Computed properties of Pb6Te2SSe3 (Cm)

Pb6Te2SSe3 was modelled from Pb2SSe (Cm; itself made from PbS by substitution) by replacing 66.7% of the S by Te in an ordered pattern.

How was it computed?
r2SCAN: meta-GGA DFT (VASP), gave the structure
HSE06@PBE: hybrid DFT (GPAW), at the r2SCAN geometry

Computing times, on virtual CPUs of a shared server
Method | k-points | One run
r2SCAN (VASP) | 6×6×3 | not given
r2SCAN (GPAW) | 6×6×3 | 52 min on 8 CPUs
revTPSS (VASP) | 6×6×3 | not given
HSE06@PBE (GPAW) | 4×4×2 | 14 min on 8 CPUs
One run is the wall time to compute the 12-atom cell from scratch, at fixed geometry with those k-points, plus any analysis of its bands, orbitals and charges, which differs between methods.

The HSE06@PBE k-mesh misses a band edge, which was reached by a step of 0.16 eV along the r2SCAN bands. Spin-orbit coupling is left out of the properties listed below, though the crystal holds Pb and Te. The formation energy's elemental references include the S8 molecule. In r2SCAN, the valence edge lies off the points of symmetry and was only roughly located, which at times puts the hole mass 10% or more off.

What does the calculation predict?
Property | Method and value
Band gap (eV) | r2SCAN gives 0.71, HSE06@PBE gives 0.79
Formation energy (eV/atom) | r2SCAN gives −0.558
Volume per atom (Å³) | r2SCAN gives 32.20
Harmonic-mean hole mass (m_e) | r2SCAN gives 0.39

In r2SCAN the gap is indirect; the valence edge is mainly Se p, Pb s and Te p; the conduction edge is mainly Pb p. RevTPSS in the program VASP disagrees on the band gap, giving 0.23 eV. Local-orbital PBE in the program CP2K disagrees on the band gap, giving 0.34 eV.

What is known of its stability?
The polar vibrations of monochalcogenides of Ge, Sn or Pb are sensitive to the pseudopotential, the basis and, with a narrow gap or none, the k-mesh. Under one functional, two programs can differ on them by tens of cm⁻¹, and even on whether the cell is stable, so a difference between methods needn't come from the functional. At 0 K, local-orbital PBE in the program CP2K finds no imaginary vibration at the zone centre. Its r2SCAN energy of mixing from Pb2SSe and Pb2TeSe in the Cm structure is +10 meV/atom.

Where are the atoms?
The crystal is monoclinic, Cm (No. 8), with a = 17.445 Å, b = 4.340 Å, c = 10.999 Å, β = 111.9°. Its sites are Te 2a (0.6536, 0, 0.0102), 2a (0.7185, 0, 0.6235); S 2a (0.0490, 0, 0.2764); Se 2a (0.3767, 0, 0.9614), 2a (0.3218, 0, 0.3446), 2a (0.9945, 0, 0.6597); Pb 2a (0.8420, 0, 0.1748), 2a (0.0002, 0, 0.0071), 2a (0.5012, 0, 0.4854), 2a (0.6637, 0, 0.3169), 2a (0.1743, 0, 0.8207), 2a (0.3546, 0, 0.6779).